Relaxed structures: FeNi

Films of FeNi with (110) faces were cut to different thicknesses. Each has the bulk's composition, and bare surfaces. Indices refer to the conventional cell of the ordered crystal (P4/mmm). On the cubic axes of the simpler crystal in which Fe and Ni aren't told apart, (110) is of the type {100}. The in-plane lattice was held at the bulk's, and all atoms relaxed.

The (110) surface of FeNi (P4/mmm), 3.5 Å film, spin-polarized, relaxed in WC (SIESTA):
4
Lattice="3.5268 0 0 0 3.5082 0 0 0 14.7482" pbc="T T F"
Fe 0 1.754 6.519
Ni 1.763 0 6.577
Fe 0 0 8.229
Ni 1.763 1.754 8.171

The (110) surface of FeNi (P4/mmm), 5.2 Å film, spin-polarized, relaxed in WC (SIESTA):
6
Lattice="3.5268 0 0 0 3.5082 0 0 0 16.4964" pbc="T T F"
Fe 0 1.754 6.505
Ni 1.763 0 6.565
Fe 0 0 8.248
Ni 1.763 1.754 8.248
Ni 1.763 0 9.932
Fe 0 1.754 9.991

The (110) surface of FeNi (P4/mmm), 7.0 Å film, spin-polarized, relaxed in WC (SIESTA):
8
Lattice="3.5268 0 0 0 3.5082 0 0 0 18.2445" pbc="T T F"
Fe 0 1.754 6.508
Ni 1.763 0 6.582
Fe 0 0 8.239
Ni 1.763 1.754 8.251
Ni 1.763 0 9.994
Fe 0 1.754 10.006
Fe 0 0 11.736
Ni 1.763 1.754 11.662

The (110) surface of FeNi (P4/mmm), 8.7 Å film, spin-polarized, relaxed in WC (SIESTA):
10
Lattice="3.5268 0 0 0 3.5082 0 0 0 19.9927" pbc="T T F"
Fe 0 1.754 6.503
Ni 1.763 0 6.575
Fe 0 0 8.231
Ni 1.763 1.754 8.249
Ni 1.763 0 9.996
Fe 0 1.754 9.996
Ni 1.763 1.754 11.744
Fe 0 0 11.761
Ni 1.763 0 13.418
Fe 0 1.754 13.489
